Monoclinic Al2W3Mo2 from first principles

This crystal was derived from Ti2W3Mo2 (Cm; itself made from W by substitution) by replacing Ti by Al.

Method
r2SCAN: meta-GGA DFT (VASP), gave the structure
PET-OMAD-S: machine-learned potential, relaxed for itself

Computing times, on virtual CPUs of a shared server
Method | k-points | One run
r2SCAN (VASP) | 9×9×7 | 2.9 min on 8 CPUs
r2SCAN+rVV10 (VASP) | 9×9×7 | 6.8 min on 4 CPUs
PET-OMAD-S | n/a | under 1 s on 1 CPU
One run is the wall time to compute the 7-atom cell from scratch, at fixed geometry with those k-points, plus any analysis of its bands, orbitals and charges, which differs between methods.

The density of states is a broadened average over interpolated bands, and can be 20% or more from the value at the Fermi level itself.

Structure
The crystal is monoclinic (Cm). Its primitive cell in fractional coordinates:
a, b, c = 5.209, 5.209, 5.202 Å; α, β, γ = 95.86°, 95.86°, 50.68°
Al 0.1449 0.1449 0.5702
Al 0.5699 0.5699 0.286
Mo 0.714 0.714 0.8529
Mo 0.2792 0.2792 0.1338
W 0.9988 0.9988 0.0036
W 0.4356 0.4356 0.7247
W 0.8575 0.8575 0.4287

Properties
Method | Formation energy (eV/atom) | Volume per atom (Å³) | Bulk modulus (GPa) | Density of states at E_F (states/eV per atom)
r2SCAN | −0.032 | 15.50 | n/a | 0.51
PET-OMAD-S | −0.018 | 15.20 | 231 | n/a

It has no band gap in r2SCAN, and the states at the Fermi level are mainly W d and Mo d.

Stability
At 0 K, PET-OMAD-S finds no imaginary vibration in a supercell of 56 atoms.